Relaxed structures: Ge3Si3N8

One point defect at a time was put into Ge3Si3N8: N vacancy (site 1 of 4); N vacancy (site 4 of 4). The perfect cell has 28 atoms. Its lattice was held, and the atoms relaxed.

A neutral N vacancy (site 1 of 4) in Ge3Si3N8 (Imm2), 28-atom cell, relaxed in PBE:
27
Lattice="0 -5.6802 0 -5.7048 0 0 0 0 -8.0534" pbc="T T T"
Si 0 -1.48 -7.076
N -4.444 -2.893 -7.044
N -1.26 -2.893 -7.044
N -4.384 -0.017 -7.021
N -1.321 -0.017 -7.021
Si 0 -4.344 -6.907
Si -2.852 -5.674 -6.009
N 0 -1.504 -5.178
N 0 -4.18 -5.115
N -2.852 -4.223 -4.957
Ge -4.27 -2.823 -5.031
Ge -1.435 -2.823 -5.031
N -2.852 -1.432 -4.967
Ge 0 -0.009 -4.026
N -4.154 -2.797 -3.057
N -1.55 -2.797 -3.057
N -4.133 -5.654 -2.985
N -1.572 -5.654 -2.985
Si -2.852 -4.231 -3.027
Si -2.852 -1.397 -3.006
Si 0 -2.874 -2.032
N -2.852 -4.312 -1.146
N -2.852 -1.295 -1.118
Ge -4.326 -5.663 -1.002
Ge -1.379 -5.663 -1.002
N 0 -1.439 -0.928
Ge -2.852 -2.822 -0.037

A neutral N vacancy (site 4 of 4) in Ge3Si3N8 (Imm2), 28-atom cell, relaxed in PBE:
27
Lattice="0 -5.6802 0 -5.7048 0 0 0 0 -8.0534" pbc="T T T"
Si -5.685 -4.248 -7.034
N -4.41 -2.84 -6.971
N -1.284 -2.84 -7.012
Si -5.685 -1.432 -7.034
N -4.368 0 -7.05
N -1.345 0 -7.04
Si -2.847 0 -6.034
N -5.702 -4.178 -5.146
Ge -1.436 -2.84 -5.064
N -5.702 -1.502 -5.146
N -2.813 -4.269 -4.949
Ge -4.266 -2.84 -4.908
N -2.813 -1.411 -4.949
Ge -5.678 0 -4.064
Si -2.758 -4.315 -3.075
Si -2.758 -1.365 -3.075
N -1.614 -2.84 -3.036
N -4.117 0 -3.01
N -1.519 0 -2.97
Si -0.043 -2.84 -1.973
N -2.903 -4.321 -1.187
N -2.903 -1.359 -1.187
Ge -4.317 0 -1.032
Ge -1.454 0 -0.962
N -0.046 -4.298 -0.877
N -0.046 -1.382 -0.877
Ge -2.875 -2.84 -0.032
